Ca2NiPtZn (Imm2)

This crystal was derived from Ca2IrPdZn (Imm2) by replacing Pd by Pt, then replacing Ir by Ni.

Method
r2SCAN: meta-GGA DFT (our DFT code), gave the structure
PBEsol: plane-wave DFT (our DFT code), relaxed for itself
SevenNet-l3i5: machine-learned potential, relaxed for itself

Computing times, on virtual CPUs of a shared AMD EPYC server
Method | k-points | One run
r2SCAN (our DFT code) | 10×10×10 | 2 min on 1 CPU
PBEsol (our DFT code) | 10×10×10 | 72 s on 1 CPU
MS0 (VASP) | 10×10×10 | not given
r2SCAN (our DFT code, second run) | 10×10×10 | 69 s on 1 CPU
SevenNet-l3i5 | n/a | under 1 s on 1 CPU
PBEsol+DMFT (w2dynamics) | 8×8×8 | not given
One run is the wall time to compute the 5-atom cell from scratch, at fixed geometry with those k-points, plus any analysis of its bands, orbitals and charges, which differs between methods. DMFT's k-points and times are for primitive cells, which can have fewer atoms, and one run covers its bands and all the iterations of its loop.

The properties listed below are for a state with no moment on Ni. The density of states is a broadened average over interpolated bands, and can be 20% or more from the value at the Fermi level itself.

Structure
The crystal is orthorhombic (Imm2). Its primitive cell in fractional coordinates:
a, b, c = 5.553, 5.553, 5.553 Å; α, β, γ = 135.62°, 76.32°, 121.45°
Ca 0.6929 0.9952 0.6978
Ca 0.2974 0.9952 0.3022
Zn 0.9839 0.4839 0.5
Pt 0.2643 0.2643 0
Ni 0.7454 0.7454 0

Properties
Formation energy (eV/atom): r2SCAN gives −0.594, PBEsol gives −0.549, SevenNet-l3i5 gives −0.585
Volume per atom (Å³): r2SCAN gives 19.89, PBEsol gives 19.44, SevenNet-l3i5 gives 20.33
Bulk modulus (GPa): PBEsol gives 78, SevenNet-l3i5 gives 74
Density of states at E_F (states/eV per atom): r2SCAN gives 0.45, PBEsol gives 0.47
Shear modulus (GPa): PBEsol gives 34, SevenNet-l3i5 gives 28
Debye temperature from elasticity (K): PBEsol gives 278, SevenNet-l3i5 gives 252
Highest phonon at Γ (cm⁻¹): r2SCAN gives 217, PBEsol gives 220, SevenNet-l3i5 gives 204

It has no band gap in r2SCAN. Dynamical mean-field theory (PBEsol+DMFT in w2dynamics; U = 8.5 eV and J = 0.93 eV on Ni d) describes the paramagnet at 600 K. Such results depend on U and J. The paramagnet is a Fermi liquid. It has a mass enhancement of 1.1 and no large unscreened d moment.

Stability
At 0 K, r2SCAN finds no imaginary vibration at the zone centre.